Relaxed structures: Pt3Ni7

In Pt3Ni7, one Ni atom in 28 (site 3 of 7) was replaced by Co or Cu. All runs used one cell of 40 atoms, in which the atoms and the lattice relaxed.

Pt3Ni7 (Pmm2), spin-polarized, relaxed in PBEsol:
{"group": "Pmm2", "cell": {"a": 2.614, "b": 3.482, "c": 13.131}, "sites": [["Ni", "1b", 0, 0.5, 0.0005], ["Ni", "1b", 0, 0.5, 0.1821], ["Ni", "1b", 0, 0.5, 0.365], ["Ni", "1b", 0, 0.5, 0.5738], ["Ni", "1c", 0.5, 0, 0.0916], ["Ni", "1c", 0.5, 0, 0.2737], ["Ni", "1c", 0.5, 0, 0.9083], ["Pt", "1b", 0, 0.5, 0.8053], ["Pt", "1c", 0.5, 0, 0.4683], ["Pt", "1c", 0.5, 0, 0.6798]]}

Co substituting for Ni (site 3 of 7) in Pt3Ni7 (Pmm2), 1 in 28, spin-polarized, relaxed in PBEsol:
{"group": "Fmm2", "cell": {"a": 6.975, "b": 10.452, "c": 26.247}, "sites": [["Co", "4a", 0, 0, 0.8176], ["Ni", "4a", 0, 0, 0.2132], ["Ni", "4a", 0, 0, 0.3174], ["Ni", "4a", 0, 0, 0.4089], ["Ni", "4a", 0, 0, 0.4998], ["Ni", "4a", 0, 0, 0.7132], ["Ni", "4a", 0, 0, 0.9083], ["Ni", "4a", 0, 0, 0.9998], ["Ni", "8c", 0, 0.2487, 0.8175], ["Ni", "8c", 0, 0.2493, 0.7128], ["Ni", "8c", 0, 0.2497, 0.9091], ["Ni", "8c", 0, 0.2499, 0.9998], ["Ni", "16e", 0.2498, 0.1249, 0.0459], ["Ni", "16e", 0.2499, 0.1246, 0.8631], ["Ni", "16e", 0.2499, 0.1248, 0.4542], ["Pt", "4a", 0, 0, 0.0976], ["Pt", "4a", 0, 0, 0.5975], ["Pt", "8c", 0, 0.2499, 0.5974], ["Pt", "16e", 0.2497, 0.125, 0.1601], ["Pt", "16e", 0.2499, 0.125, 0.2659]]}

Cu substituting for Ni (site 3 of 7) in Pt3Ni7 (Pmm2), 1 in 28, spin-polarized, relaxed in PBEsol:
{"group": "Fmm2", "cell": {"a": 6.965, "b": 10.467, "c": 26.283}, "sites": [["Cu", "4a", 0, 0, 0.8174], ["Ni", "4a", 0, 0, 0.0002], ["Ni", "4a", 0, 0, 0.2126], ["Ni", "4a", 0, 0, 0.3176], ["Ni", "4a", 0, 0, 0.4091], ["Ni", "4a", 0, 0, 0.4997], ["Ni", "4a", 0, 0, 0.7131], ["Ni", "4a", 0, 0, 0.9097], ["Ni", "8c", 0, 0.2487, 0.7128], ["Ni", "8c", 0, 0.2489, 0.909], ["Ni", "8c", 0, 0.2496, 0.9998], ["Ni", "8c", 0, 0.25, 0.3174], ["Ni", "16e", 0.2482, 0.1258, 0.3634], ["Ni", "16e", 0.2498, 0.1251, 0.4543], ["Ni", "16e", 0.2498, 0.1251, 0.5459], ["Pt", "4a", 0, 0, 0.0975], ["Pt", "4a", 0, 0, 0.5972], ["Pt", "8c", 0, 0.25, 0.0973], ["Pt", "16e", 0.2478, 0.1252, 0.2656], ["Pt", "16e", 0.2496, 0.125, 0.6599]]}
